Relaxed structures: ZrRhSb

The amount of Pb in ZrRhSb was varied, by putting it in place of one Sb atom in cells of 24 and 12 atoms. In each cell the atoms and the lattice relaxed.

ZrRhSb (F-43m), relaxed in HSE12s (VASP):
{"group": "F-43m", "cell": {"a": 6.247}, "sites": [["Rh", "4c", 0.25, 0.25, 0.25], ["Sb", "4b", 0, 0, 0.5], ["Zr", "4a", 0, 0, 0]]}

Pb substituting for Sb in ZrRhSb (F-43m), 12.5% Pb, relaxed in r2SCAN (VASP):
{"group": "F-43m", "cell": {"a": 12.626}, "sites": [["Pb", "4d", 0.25, 0.25, 0.75], ["Rh", "16e", 0.1226, 0.1226, 0.6226], ["Rh", "16e", 0.1249, 0.1249, 0.1249], ["Sb", "4c", 0.25, 0.25, 0.25], ["Sb", "24f", 0, 0, 0.2497], ["Zr", "4a", 0, 0, 0], ["Zr", "4b", 0, 0, 0.5], ["Zr", "24g", 0.0004, 0.25, 0.25]]}

Pb substituting for Sb in ZrRhSb (F-43m), 12.5% Pb, relaxed in PBEsol (VASP):
{"group": "F-43m", "cell": {"a": 12.535}, "sites": [["Pb", "4d", 0.25, 0.25, 0.75], ["Rh", "16e", 0.1226, 0.1226, 0.6226], ["Rh", "16e", 0.1249, 0.1249, 0.1249], ["Sb", "4c", 0.25, 0.25, 0.25], ["Sb", "24f", 0, 0, 0.2496], ["Zr", "4a", 0, 0, 0], ["Zr", "4b", 0, 0, 0.5], ["Zr", "24g", 0.0005, 0.25, 0.25]]}

Pb substituting for Sb in ZrRhSb (F-43m), 25% Pb, spin-polarized, relaxed in r2SCAN (VASP):
{"group": "P-43m", "cell": {"a": 6.328}, "sites": [["Pb", "1b", 0.5, 0.5, 0.5], ["Rh", "4e", 0.245, 0.245, 0.245], ["Sb", "3d", 0, 0, 0.5], ["Zr", "1a", 0, 0, 0], ["Zr", "3c", 0, 0.5, 0.5]]}

Pb substituting for Sb in ZrRhSb (F-43m), 25% Pb, spin-polarized, relaxed in PBEsol (VASP):
{"group": "P-43m", "cell": {"a": 6.282}, "sites": [["Pb", "1b", 0.5, 0.5, 0.5], ["Rh", "4e", 0.245, 0.245, 0.245], ["Sb", "3d", 0, 0, 0.5], ["Zr", "1a", 0, 0, 0], ["Zr", "3c", 0, 0.5, 0.5]]}
